Relaxed structures: SnO

In SnO, every Sn atom was replaced by Ge or Pb. Each began in the structure of SnO, and the atoms and the lattice relaxed within its symmetry.

GeO (Pmn21), relaxed in r2SCAN+rVV10 (VASP):
{"group": "Pmn2_1", "cell": {"a": 2.966, "b": 4.463, "c": 4.611}, "sites": [["Ge", "2a", 0, 0.2376, 0.0579], ["O", "2a", 0, 0.9873, 0.7184]]}

PbO (Pmn21), held on the lattice of SnO, relaxed in r2SCAN+rVV10 (VASP):
{"group": "Pmn2_1", "cell": {"a": 3.313, "b": 5.77, "c": 3.953}, "sites": [["O", "2a", 0, 0.8613, 0.823], ["Pb", "2a", 0, 0.2368, 0.9533]]}

PbO (Pmn21), held on the lattice of SnO, relaxed in rev-vdW-DF2 (VASP):
{"group": "Pmn2_1", "cell": {"a": 3.365, "b": 5.862, "c": 3.863}, "sites": [["O", "2a", 0, 0.8574, 0.8335], ["Pb", "2a", 0, 0.235, 0.9428]]}
